Relaxed structures: AlBNP

In AlBNP, every Al atom was replaced by Ga or In. Each began in the structure of AlBNP, and the atoms and the lattice relaxed within its symmetry.

GaBNP (P3m1), held on the lattice of AlBNP, relaxed in PBEsol (VASP):
{"group": "P3m1", "cell": {"a": 3.155, "c": 5.305}, "sites": [["B", "1b", "1/3", "2/3", 0.5412], ["Ga", "1a", 0, 0, 0.9676], ["N", "1b", "1/3", "2/3", 0.837], ["P", "1a", 0, 0, 0.4042]]}
